Relaxed structures: Mg3Y3RhAgCu

One point defect at a time was put into Mg3Y3RhAgCu: Mg vacancy; N interstitial. The perfect cell has 27 atoms. Its lattice was held, and the atoms relaxed.

Mg3Y3RhAgCu (P3), relaxed in r2SCAN (VASP):
{"group": "P3", "cell": {"a": 7.593, "c": 3.938}, "sites": [["Ag", "1c", "2/3", "1/3", 0.5001], ["Cu", "1b", "1/3", "2/3", 0.0001], ["Mg", "3d", 0.091, 0.6652, 0.5], ["Rh", "1a", 0, 0, 0.5001], ["Y", "3d", 0.3092, 0.0668, 0.9999]]}

Mg3Y3RhAgCu (P3), relaxed in PBEsol (VASP):
{"group": "P3", "cell": {"a": 7.521, "c": 3.9}, "sites": [["Ag", "1b", "1/3", "2/3", 0.5], ["Cu", "1c", "2/3", "1/3", 0.9997], ["Mg", "3d", 0.4237, 0.3355, 0.5], ["Rh", "1a", 0, 0, 0.5], ["Y", "3d", 0.0656, 0.3087, 0.0001]]}

A neutral Mg vacancy in Mg3Y3RhAgCu (P3), 27-atom cell, relaxed in r2SCAN (VASP):
26
Lattice="-3.7965 6.5757 3.9381 -3.7965 -6.5757 3.9381 7.593 0 3.9381" pbc="T T T"
Rh 0.002 0.037 1.942
Cu 3.822 -2.177 3.946
Y -0.659 -2.008 3.926
Y 2.089 0.455 3.916
Y -1.42 1.631 3.93
Cu 0.013 4.362 3.924
Ag 0.004 -4.385 5.884
Mg -2.84 -3.763 5.874
Mg 4.737 -3.773 5.916
Mg 1.972 -2.195 5.855
Mg -2.845 -0.627 5.913
Mg 4.721 -0.594 5.913
Rh 0.034 0.011 5.924
Ag 3.721 2.127 5.95
Ag -3.796 2.173 5.89
Mg 0.927 2.789 5.929
Mg -1.823 4.365 5.949
Mg 0.896 5.969 5.895
Y -5.507 0.363 7.83
Y 3.157 4.55 7.847
Y 2.348 -4.927 7.893
Cu 3.786 -2.18 7.88
Y -0.615 -2.044 7.921
Y 2.083 0.347 7.95
Y -1.432 1.59 7.862
Rh -0.134 0.114 9.865

A neutral Mg vacancy in Mg3Y3RhAgCu (P3), 27-atom cell, relaxed in PBEsol (VASP):
26
Lattice="-3.7603 6.513 3.8996 -3.7603 -6.513 3.8996 7.5205 0 3.8996" pbc="T T T"
Rh 0.003 0.026 1.925
Cu 3.79 -2.156 3.905
Y -0.665 -1.986 3.888
Y 2.071 0.446 3.881
Y -1.4 1.619 3.89
Cu 0.001 4.318 3.881
Ag 0 -4.346 5.819
Mg -2.807 -3.744 5.817
Mg 1.934 -2.18 5.795
Ag -3.76 2.157 5.837
Mg 0.892 5.931 5.831
Mg 4.701 -3.745 5.862
Mg -2.818 -0.601 5.858
Mg 4.679 -0.576 5.858
Rh 0.028 0.008 5.864
Ag 3.704 2.118 5.895
Mg 0.932 2.75 5.868
Mg -1.825 4.322 5.893
Y -5.456 0.349 7.747
Y 2.324 -4.877 7.819
Cu 3.732 -2.16 7.815
Y -0.605 -2.024 7.847
Y -1.411 1.581 7.785
Y 3.13 4.509 7.766
Y 2.061 0.34 7.872
Rh -0.12 0.107 9.768

A neutral N interstitial in Mg3Y3RhAgCu (P3), 27-atom cell, relaxed in r2SCAN (VASP):
28
Lattice="-3.7965 6.5757 3.9381 -3.7965 -6.5757 3.9381 7.593 0 3.9381" pbc="T T T"
Rh 0.036 0.041 1.893
Cu 3.797 -2.185 3.943
N -2.918 -0.399 3.942
Y 2.053 0.457 3.887
Cu -0.052 4.392 3.948
Y -0.896 -1.799 3.976
Y -1.626 1.476 3.969
Ag -0.047 -4.32 5.845
Mg 1.914 -2.185 5.847
Mg 4.694 -0.531 5.795
Ag 3.762 2.27 5.755
Mg -2.952 -3.771 5.93
Mg 4.745 -3.774 5.9
Mg -5.652 -2.221 5.917
Mg 0.904 2.795 5.889
Mg -1.88 4.372 5.95
Mg 0.897 5.996 5.897
Mg -2.922 -0.532 6.034
Rh 0.152 0.054 5.992
Ag -3.825 2.32 6.13
Y 2.375 -4.925 7.797
Cu 3.737 -2.224 7.865
Y -0.647 -1.959 7.85
Y -5.526 0.435 7.915
Y 2.379 0.445 7.899
Y -1.35 1.606 7.915
Y 3.124 4.546 7.858
Rh 0.043 -0.001 9.835

A neutral N interstitial in Mg3Y3RhAgCu (P3), 27-atom cell, relaxed in PBEsol (VASP):
28
Lattice="-3.7603 6.513 3.8996 -3.7603 -6.513 3.8996 7.5205 0 3.8996" pbc="T T T"
Rh 0.021 0.039 1.871
Y 2.027 0.449 3.846
Y -0.89 -1.78 3.938
N -2.89 -0.394 3.904
Y -1.61 1.465 3.928
Cu -0.059 4.343 3.919
Mg 4.656 -0.511 5.712
Ag 3.731 2.238 5.689
Ag -0.046 -4.283 5.782
Mg 4.717 -3.745 5.848
Mg 1.885 -2.16 5.789
Mg 0.913 2.755 5.829
Mg 0.897 5.957 5.838
Mg -2.911 -3.741 5.869
Mg -5.608 -2.199 5.853
Rh 0.132 0.057 5.936
Mg -1.884 4.328 5.898
Mg -2.883 -0.508 6.002
Ag -3.785 2.284 6.086
Y 2.357 -4.871 7.716
Cu 3.701 -2.195 7.785
Y -0.639 -1.944 7.775
Y -5.48 0.42 7.842
Y 2.354 0.441 7.822
Y -1.325 1.603 7.843
Cu 0.002 4.344 7.796
Y 3.096 4.494 7.777
Rh 0.037 0.001 9.741
